Relaxed structures: MgIn2

Films of MgIn2 with (10-10) faces were cut to different thicknesses. Each has the bulk's composition, and bare surfaces. Indices refer to the conventional cell of the ordered crystal (P-62m). On the hexagonal axes of the simpler crystal in which Mg and In aren't told apart, (10-10) is of the type {11-20}. The in-plane lattice was held at the bulk's, and all atoms relaxed.

MgIn2 (P-62m), relaxed in r2SCAN (VASP):
{"group": "P-62m", "cell": {"a": 5.713, "c": 5.173}, "sites": [["In", "1a", 0, 0, 0], ["In", "3g", 0, 0.6553, 0.5], ["Mg", "2c", "1/3", "2/3", 0]]}

MgIn2 (P-62m), relaxed in PBEsol (GPAW):
{"group": "P-62m", "cell": {"a": 5.599, "c": 5.247}, "sites": [["In", "1a", 0, 0, 0], ["In", "3g", 0, 0.6621, 0.5], ["Mg", "2c", "1/3", "2/3", 0]]}

The (10-10) surface of MgIn2 (P-62m), 4.8 Å film, relaxed in r2SCAN (VASP):
6
Lattice="5.7108 0 0 0 5.1717 0 0 0 16.278" pbc="T T F"
In 1.749 2.586 6.389
Mg 0.189 0 6.598
In 2.885 0 8.139
In 4.662 2.586 8.139
Mg 0.189 0 9.68
In 1.749 2.586 9.889

The (10-10) surface of MgIn2 (P-62m), 4.8 Å film, relaxed in PBEsol (GPAW):
6
Lattice="5.6001 0 0 0 5.2449 0 0 0 16.278" pbc="T T F"
In 1.725 2.622 6.416
Mg 0.173 0 6.59
In 2.84 0 8.139
In 4.565 2.622 8.139
Mg 0.173 0 9.688
In 1.725 2.622 9.862

The (10-10) surface of MgIn2 (P-62m), 9.7 Å film, relaxed in r2SCAN (VASP):
12
Lattice="5.7108 0 0 0 5.1717 0 0 0 21.1277" pbc="T T F"
In 1.987 2.586 6.512
Mg 0.369 0 6.746
In 4.812 2.586 7.651
In 2.988 0 8.214
Mg 5.5 0 9.859
In 1.477 2.586 9.87
Mg 2.644 0 11.269
In 4.333 2.586 11.258
In 0.132 0 12.914
In 1.956 2.586 13.477
Mg 3.224 0 14.382
In 4.843 2.586 14.615

The (10-10) surface of MgIn2 (P-62m), 9.7 Å film, relaxed in PBEsol (GPAW):
12
Lattice="5.6001 0 0 0 5.2449 0 0 0 21.1277" pbc="T T F"
In 1.858 2.622 6.646
Mg 0.227 0 6.717
In 4.668 2.622 7.874
In 2.892 0 8.211
Mg 5.521 0 9.826
In 1.634 2.622 9.885
In 4.434 2.622 11.242
Mg 2.721 0 11.302
In 0.092 0 12.917
In 1.868 2.622 13.253
Mg 3.027 0 14.41
In 4.658 2.622 14.482

The (10-10) surface of MgIn2 (P-62m), 14.5 Å film, relaxed in r2SCAN (VASP):
18
Lattice="5.7108 0 0 0 5.1717 0 0 0 25.9774" pbc="T T F"
In 2.045 2.586 6.397
Mg 0.425 0 6.762
In 4.838 2.586 7.741
In 3.046 0 8.192
In 1.65 2.586 9.673
Mg 5.595 0 9.863
In 4.548 2.586 11.189
Mg 2.703 0 11.354
In 5.536 0 12.989
In 1.873 2.586 12.989
Mg 2.703 0 14.623
In 4.548 2.586 14.788
Mg 5.595 0 16.115
In 1.65 2.586 16.305
In 3.046 0 17.785
In 4.838 2.586 18.236
Mg 0.425 0 19.215
In 2.045 2.586 19.581

The (10-10) surface of MgIn2 (P-62m), 14.5 Å film, relaxed in PBEsol (GPAW):
18
Lattice="5.6001 0 0 0 5.2449 0 0 0 25.9774" pbc="T T F"
In 1.928 2.622 6.498
Mg 0.312 0 6.772
In 4.691 2.622 7.894
In 2.949 0 8.207
In 1.72 2.622 9.713
Mg 5.541 0 9.865
In 4.533 2.622 11.23
Mg 2.701 0 11.378
In 5.44 0 12.989
In 1.81 2.622 12.989
Mg 2.701 0 14.599
In 4.533 2.622 14.747
Mg 5.541 0 16.113
In 1.72 2.622 16.264
In 2.949 0 17.77
In 4.691 2.622 18.084
Mg 0.312 0 19.206
In 1.928 2.622 19.48

The (10-10) surface of MgIn2 (P-62m), 19.4 Å film, relaxed in r2SCAN (VASP):
24
Lattice="5.7108 0 0 0 5.1717 0 0 0 30.8271" pbc="T T F"
In 2.068 2.586 6.327
Mg 0.46 0 6.678
In 4.866 2.586 7.534
In 3.057 0 8.196
In 1.611 2.586 9.657
Mg 5.6 0 9.809
In 4.484 2.586 11.082
Mg 2.715 0 11.335
In 5.622 0 12.901
In 1.927 2.586 13.001
Mg 2.822 0 14.611
In 4.743 2.586 14.59
Mg 5.677 0 16.216
In 1.888 2.586 16.237
In 4.783 2.586 17.826
In 2.767 0 17.926
Mg 5.57 0 19.493
In 1.628 2.586 19.745
Mg 2.745 0 21.019
In 4.466 2.586 21.17
In 0.201 0 22.631
In 2.011 2.586 23.293
Mg 3.316 0 24.15
In 4.923 2.586 24.5

The (10-10) surface of MgIn2 (P-62m), 19.4 Å film, relaxed in PBEsol (GPAW):
24
Lattice="5.6001 0 0 0 5.2449 0 0 0 30.8271" pbc="T T F"
In 1.938 2.622 6.477
Mg 0.306 0 6.732
In 4.7 2.622 7.833
In 2.937 0 8.24
In 1.727 2.622 9.718
Mg 5.559 0 9.849
In 4.545 2.622 11.216
Mg 2.748 0 11.396
In 5.526 0 12.986
In 1.854 2.622 12.979
Mg 2.74 0 14.616
In 4.619 2.622 14.611
Mg 5.54 0 16.211
In 1.819 2.622 16.216
In 2.726 0 17.841
In 4.654 2.622 17.848
Mg 5.548 0 19.431
In 1.745 2.622 19.612
Mg 2.759 0 20.978
In 4.527 2.622 21.109
In 0.137 0 22.587
In 1.9 2.622 22.994
Mg 3.106 0 24.095
In 4.738 2.622 24.35
